Orthorhombic Nb2Mo2CN2 from first principles

The starting structure is that of Nb4N3 (I4/mmm), with 1/3 of the N replaced by C and 1/2 of the Nb replaced by Mo in one ordered arrangement.

The DFT code relaxed the cell in r2SCAN, with the DFT code's soft PAW datasets, plane waves to 500 eV, Gaussian smearing of 0.1 eV. A copy was also relaxed with the hybrid HSE06, PBEsol and the machine-learned potential SevenNet-0.

Computing times, on virtual CPUs of a shared AMD EPYC server
Method | k-points | One run
r2SCAN | 12×12×12 | 2.3 min on 1 CPU
PBEsol | 12×12×12 | 76 s on 1 CPU
r2SCAN+SOC | 12×12×12 | 1.9 min on 4 CPUs
HSE03 | 10×10×10 | 68 s on 8 CPUs
HSE06 | 10×10×10 | 70 s on 8 CPUs
SevenNet-0 | n/a | under 1 s on 1 CPU
PBEsol+DMFT (w2dynamics) | 10×10×10 | not given
One run is the wall time to compute the 7-atom cell from scratch, at fixed geometry with those k-points, plus any analysis of its bands, orbitals and charges, which differs between methods. DMFT's k-points and times are for primitive cells, which can have fewer atoms, and one run covers its bands and all the iterations of its loop.

The formation energy's elemental references include diamond-cubic C. HSE06 tends to make a metal's bands too wide and its moments too large, so a GGA is often nearer to measurement. The density of states is a broadened average over interpolated bands, and can be 20% or more from the value at the Fermi level itself.

The crystal is orthorhombic (Imm2). Its primitive cell in POSCAR format:
Nb2Mo2CN2
1.0
-2.1853 2.1684 4.2607
2.1853 -2.1684 4.2607
2.1853 2.1684 -4.2607
C N Nb Mo
1 2 2 2
Direct
0.0058 0.0058 0
0.744 0.244 0.5
0.2468 0.7468 0.5
0.7503 0.7503 0
0.9952 0.4952 0.5
0.4932 0.9932 0.5
0.2646 0.2646 0

Formation energy (eV/atom): r2SCAN gives −0.616, HSE06 gives −0.571, PBEsol gives −0.660, SevenNet-0 gives −0.571
Volume per atom (Å³): r2SCAN gives 11.54, HSE06 gives 11.29, PBEsol gives 11.32, SevenNet-0 gives 11.89
Density of states at E_F (states/eV per atom): r2SCAN gives 0.42, HSE06 gives 0.34, PBEsol gives 0.43
Highest phonon at Γ (cm⁻¹): PBEsol gives 675, SevenNet-0 gives 559

It has no band gap in r2SCAN, and the states at the Fermi level are mainly Mo d and Nb d. It has none in HSE03 or HSE06 either. Dynamical mean-field theory (PBEsol+DMFT in w2dynamics; U = 3.7 eV and J = 0.53 eV on Mo d; U = 3.1 eV and J = 0.48 eV on Nb d; a static U of 6 eV on N p) describes the paramagnet at 600 K. Such results depend on U and J, and some true Mott insulators stay metals. The paramagnet is a Fermi liquid. It has a mass enhancement of 1.2 and no large unscreened d moment.

At 0 K, PBEsol finds it unstable, with imaginary vibration at the zone centre (down to 131i cm⁻¹).